Relaxed structures: MnFeGe4

Biaxial strain was applied to MnFeGe4 in the (100) plane. Positive strain is tensile. The atoms and the rest of the lattice relaxed, so that the only stress is the imposed one.

MnFeGe4 (I422), -2% biaxial strain in the (100) plane, spin-polarized, relaxed in PBEsol (GPAW):
{"group": "I222", "cell": {"a": 4.805, "b": 5.729, "c": 5.901}, "sites": [["Fe", "2b", 0, 0.5, 0.5], ["Ge", "8k", 0.2493, 0.155, 0.657], ["Mn", "2a", 0, 0, 0]]}

MnFeGe4 (I422), -1% biaxial strain in the (100) plane, spin-polarized, relaxed in PBEsol (GPAW):
{"group": "I222", "cell": {"a": 4.854, "b": 5.787, "c": 5.872}, "sites": [["Fe", "2b", 0, 0.5, 0.5], ["Ge", "8k", 0.2496, 0.1556, 0.6566], ["Mn", "2a", 0, 0, 0]]}

MnFeGe4 (I422), +1% biaxial strain in the (100) plane, spin-polarized, relaxed in PBEsol (GPAW):
{"group": "I222", "cell": {"a": 4.952, "b": 5.821, "c": 5.904}, "sites": [["Fe", "2b", 0, 0.5, 0.5], ["Ge", "8k", 0.2495, 0.1558, 0.6567], ["Mn", "2a", 0, 0, 0]]}

MnFeGe4 (I422), +2% biaxial strain in the (100) plane, spin-polarized, relaxed in PBEsol (GPAW):
{"group": "I222", "cell": {"a": 5.001, "b": 5.796, "c": 5.963}, "sites": [["Fe", "2b", 0, 0.5, 0.5], ["Ge", "8k", 0.249, 0.1556, 0.6572], ["Mn", "2a", 0, 0, 0]]}

MnFeGe4 (I422), +2% biaxial strain in the (100) plane, other dimensions held, spin-polarized, relaxed in PBEsol (GPAW):
{"group": "I222", "cell": {"a": 5.001, "b": 5.846, "c": 5.963}, "sites": [["Fe", "2b", 0, 0.5, 0.5], ["Ge", "8k", 0.2493, 0.1559, 0.6569], ["Mn", "2a", 0, 0, 0]]}
